Relaxed structures: Li5Cl3Br2

Films of Li5Cl3Br2 with (11-20) faces were cut to different thicknesses. Each has the bulk's composition, and bare surfaces. Indices refer to the conventional cell of the ordered crystal (R-3m). On the cubic axes of the simpler crystal in which Cl and Br aren't told apart, (11-20) is of the type {110}. The in-plane lattice was held at the bulk's, and all atoms relaxed.

The (11-20) surface of Li5Cl3Br2 (R-3m), 3.6 Å film, relaxed in LDA (VASP):
20
Lattice="14.8814 0 0 -0.8793 6.2036 0 0 0 14.8087" pbc="T T F"
Br 11.801 0.634 6.262
Br 2.201 5.57 6.262
Cl 5.712 1.861 6.516
Cl -0.44 3.102 6.537
Cl 8.29 4.343 6.516
Li 7.441 0 6.912
Li 1.26 1.314 6.921
Li 9.974 2.572 6.939
Li 4.028 3.632 6.939
Li 12.742 4.889 6.921
Li 4.468 0.53 7.87
Li 13.182 1.787 7.888
Li 7.001 3.102 7.897
Li 0.82 4.416 7.888
Li 9.534 5.674 7.87
Cl 0 0 8.271
Cl 8.73 1.241 8.293
Cl 5.272 4.963 8.293
Br 2.641 2.468 8.547
Br 11.361 3.736 8.547

The (11-20) surface of Li5Cl3Br2 (R-3m), 5.4 Å film, relaxed in LDA (VASP):
30
Lattice="14.8814 0 0 -0.8793 6.2036 0 0 0 16.6174" pbc="T T F"
Br 11.8 0.616 6.379
Br 2.202 5.588 6.379
Cl 5.78 1.831 6.572
Cl -0.44 3.102 6.578
Cl 8.222 4.373 6.572
Li 1.188 1.296 6.687
Li 9.872 2.577 6.672
Li 4.13 3.627 6.672
Li 12.814 4.907 6.687
Li 7.441 0 6.777
Cl 0 0 8.309
Li 4.457 0.587 8.309
Cl 8.744 1.258 8.309
Li 13.158 1.84 8.309
Br 2.66 2.48 8.309
Li 7.001 3.102 8.309
Br 11.342 3.724 8.309
Li 0.844 4.363 8.309
Cl 5.258 4.945 8.309
Li 9.545 5.616 8.309
Li 7.441 0 9.841
Li 1.188 1.296 9.93
Li 9.872 2.577 9.946
Li 4.13 3.627 9.946
Li 12.814 4.907 9.93
Cl 5.78 1.831 10.045
Cl -0.44 3.102 10.04
Cl 8.222 4.373 10.045
Br 11.8 0.616 10.238
Br 2.202 5.588 10.238

The (11-20) surface of Li5Cl3Br2 (R-3m), 7.2 Å film, relaxed in LDA (VASP):
40
Lattice="14.8814 0 0 -0.8793 6.2036 0 0 0 18.4262" pbc="T T F"
Br 11.781 0.619 6.266
Br 2.221 5.584 6.266
Cl -0.44 3.102 6.529
Cl 5.766 1.859 6.551
Cl 8.236 4.344 6.551
Li 1.216 1.286 6.763
Li 9.897 2.536 6.782
Li 4.105 3.668 6.782
Li 12.786 4.917 6.763
Li 7.441 0 6.871
Li 4.454 0.583 8.027
Li 13.163 1.807 8.022
Li 0.839 4.396 8.022
Li 9.548 5.62 8.027
Li 7.001 3.102 8.143
Cl 0 0 8.268
Cl 8.728 1.241 8.33
Cl 5.274 4.963 8.33
Br 2.641 2.486 8.356
Br 11.361 3.718 8.356
Br 11.801 0.616 10.07
Cl 5.714 1.861 10.096
Cl 8.288 4.342 10.096
Br 2.201 5.587 10.07
Cl -0.44 3.102 10.159
Li 7.441 0 10.283
Li 1.278 1.294 10.404
Li 9.988 2.518 10.399
Li 4.014 3.685 10.399
Li 12.724 4.909 10.404
Li 4.544 0.566 11.644
Li 7.001 3.102 11.555
Li 9.458 5.637 11.644
Li 13.226 1.815 11.663
Li 0.776 4.388 11.663
Cl 0 0 11.897
Cl 8.676 1.242 11.875
Cl 5.326 4.961 11.875
Br 2.66 2.483 12.16
Br 11.342 3.721 12.16
